Relaxed structures: HfTiV2N4

In HfTiV2N4, every V atom was replaced by Cr or Ta. Each began in the structure of HfTiV2N4, and the atoms and the lattice relaxed within its symmetry.

HfTiCr2N4 (P2/m), held on the lattice of HfTiV2N4, spin-polarized, relaxed in PBEsol (VASP):
{"group": "P2/m", "cell": {"a": 5.128, "b": 3.005, "c": 5.198, "beta": 109.75}, "sites": [["Cr", "1a", 0, 0, 0], ["Cr", "1f", 0, 0.5, 0.5], ["Hf", "1g", 0.5, 0, 0.5], ["N", "2m", 0.2381, 0, 0.7517], ["N", "2n", 0.2334, 0.5, 0.239], ["Ti", "1e", 0.5, 0.5, 0]]}
